Crystal record: HfZrBr7Cl (P1)

HfZrBr7Cl was modelled from HfZrCl8 (P2; itself made from HfCl4 by substitution) by replacing 87.5% of the Cl by Br in an ordered pattern.

VASP relaxed the cell in PBE+D3(BJ), with PBE PAW potentials (Cl, Br, Zr_sv, Hf_pv), a 450 eV cutoff, Gaussian smearing of 0.02 eV. That geometry also served for the hybrid HSE06@PBE (GPAW). A copy was also relaxed with the machine-learned potential PET-MAD-S 1.6+D3(BJ).

Computing times, on virtual CPUs of a shared server
Method | k-points | One run
PBE+D3(BJ) (VASP) | 4×3×4 | not given
r2SCAN (GPAW) | 4×3×4 | 17 min on 8 CPUs
HSE06@PBE (GPAW) | 2×2×2 | 96 s on 2 CPUs
PET-MAD-S 1.6+D3(BJ) | n/a | under 1 s on 1 CPU
One run is the wall time to compute the 10-atom cell from scratch, at fixed geometry with those k-points, plus any analysis of its bands, orbitals and charges, which differs between methods.

The formation energy's elemental references include the Br2 molecule.

The crystal is triclinic (P1). Its primitive cell in POSCAR format:
HfZrBr7Cl
1.0
6.4504 -0.027 0.035
-0.0323 7.8113 -0.0082
-2.059 0.002 6.2912
Br Cl Zr Hf
7 1 1 1
Direct
0.2592 0.6152 0.2705
0.766 0.8619 0.2455
0.227 0.8652 0.7586
0.7331 0.1374 0.7607
0.2665 0.1353 0.2454
0.7608 0.3884 0.2621
0.243 0.3937 0.7394
0.7459 0.6026 0.7138
0.5019 0.3408 0.5017
0.9967 0.6594 0.5021

At 0 K, PET-MAD-S 1.6+D3(BJ) finds no imaginary vibration in a supercell of 80 atoms.

Method | Band gap (eV) | Formation energy (eV/atom) | Volume per atom (Å³) | Bulk modulus (GPa)
PBE+D3(BJ) | 2.77 | −1.676 | 31.75 | n/a
HSE06@PBE | 4.20 | n/a | n/a | n/a
PET-MAD-S 1.6+D3(BJ) | n/a | −1.859 | 31.65 | 12

In PBE+D3(BJ) the gap is nearly direct; the valence edge is mainly Br p; the conduction edge is mainly Zr d.